ZrMoCN (P3m1)

The starting structure is that of MoN (P6_3/mmc), with 1/2 of the Mo replaced by Zr and 1/2 of the N replaced by C in one ordered arrangement.

The geometry is from PBEsol (GPAW, 850 eV cutoff) under symmetry constraints. Values from the machine-learned potential PET-OMat-S and LDA (our DFT code) follow a separate relaxation.

Computing times, on virtual CPUs of a shared Intel Xeon (Granite Rapids) server
Method | k-points | One run
PBEsol (GPAW) | 15×15×7 | 3.3 min on 2 CPUs
LDA (our DFT code) | 15×15×7 | not given
TPSS (VASP) | 15×15×7 | not given
PET-OMat-S | n/a | under 1 s on 1 CPU
One run is the wall time to compute the 4-atom cell from scratch, at fixed geometry with those k-points, plus any analysis of its bands, orbitals and charges, which differs between methods.

A machine-learned potential finds that this structure, once disturbed, distorts and gains at least 12 meV per atom. The density of states is a broadened average over interpolated bands, and can be 20% or more from the value at the Fermi level itself. The formation energy's elemental references include diamond-cubic C. The Fermi velocity is from interpolated bands, which at times puts it 10 to 20% too low.

The crystal is trigonal (P3m1). Its primitive cell in JSON:
{"lattice_angstrom": [[3.0207, 0.0, 0.0], [-1.5104, 2.616, 0.0], [0.0, 0.0, 5.7204]], "species": ["C", "N", "Zr", "Mo"], "fractional": [[0.6667, 0.3333, 0.7283], [0.0, 0.0, 0.2654], [0.3333, 0.6667, 0.0037], [0.3333, 0.6667, 0.5027]]}

Property | PBEsol | PET-OMat-S | LDA
Formation energy (eV/atom) | −0.541 | −0.512 | −0.628
Volume per atom (Å³) | 11.30 | 11.67 | 11.13
Bulk modulus (GPa) | n/a | 244 | n/a
Density of states at E_F (states/eV per atom) | 0.69 | n/a | 0.67
Mean Fermi velocity (10⁵ m/s) | 3.3 | n/a | 3.4

It has no band gap in PBEsol, and the states at the Fermi level are mainly Mo d and Zr d.

At 0 K, PET-OMat-S finds it unstable, with imaginary vibration in a supercell of 16 atoms (down to 155i cm⁻¹).